NiSeS5F2 (P1)

NiSeS5F2 was modelled from NiS6F2 (P-1) by replacing 16.7% of the S by Se in an ordered pattern.

VASP relaxed the cell in rev-vdW-DF2, with PBE PAW potentials (F, S, Ni, Se), a 520 eV cutoff, Gaussian smearing of 0.1 eV. That geometry also served for the hybrid HSE06 (VASP), r2SCAN+rVV10 (VASP) and BEEF-vdW (VASP).

Computing times, on virtual CPUs of a shared Intel Xeon server
Method | k-points | One run
rev-vdW-DF2 (VASP) | 9×5×5 | 2.9 min on 16 CPUs
BEEF-vdW (VASP) | 9×5×5 | 5.3 min on 4 CPUs
r2SCAN+rVV10 (VASP) | 9×5×5 | 10 min on 6 CPUs
HSE06 (VASP) | 5×3×3 | 10 min on 16 CPUs
One run is the wall time to compute the 9-atom cell from scratch, at fixed geometry with those k-points, plus any analysis of its bands, orbitals and charges, which differs between methods. Semilocal runs correct the energies, forces and stresses of HSE06 (VASP) for a coarse k-mesh, and a single run's time leaves them out.

The properties listed below are for a state with no moment on Ni. The formation energy's elemental references include the S8 molecule. BEEF-vdW is a GGA with nonlocal correlation for dispersion forces, fitted with surface chemistry in mind. BEEF-vdW typically makes a semiconductor's gap 0.9 eV too narrow. The HSE06 k-mesh is coarse, which can put its gap about 0.05 eV off.

Triclinic, P1 (No. 1), with a = 4.058 Å, b = 6.907 Å, c = 6.938 Å, α = 110.5°, β = 100.0°, γ = 100.7°
F (0.015, 0.827, 0.137), (0.986, 0.175, 0.849)
Se (0.698, 0.471, 0.785)
S (0.319, 0.528, 0.239), (0.540, 0.768, 0.758), (0.454, 0.242, 0.244), (0.293, 0.220, 0.514), (0.696, 0.766, 0.476)
Ni (0.999, 0.004, 0.997)

Ni has 2 F at 1.81 to 1.82 and 2 S at 2.19 to 2.21 Å.

Band gap (eV): rev-vdW-DF2 gives 0.62, HSE06 gives 2.37, r2SCAN+rVV10 gives 0.95, BEEF-vdW gives 0.72
Formation energy (eV/atom): rev-vdW-DF2 gives −0.572
Volume per atom (Å³): rev-vdW-DF2 gives 19.21
Harmonic-mean electron mass (m_e): rev-vdW-DF2 gives 1.197, r2SCAN+rVV10 gives 1.285, BEEF-vdW gives 1.306

In rev-vdW-DF2 the gap is indirect; the valence edge is mainly S p, Ni d and Se p. In Quantum ESPRESSO, rev-vdW-DF2 gives a band gap of 0.72 eV. Local-orbital LDA in the program SIESTA disagrees on the volume per atom, giving 16.92 Å³.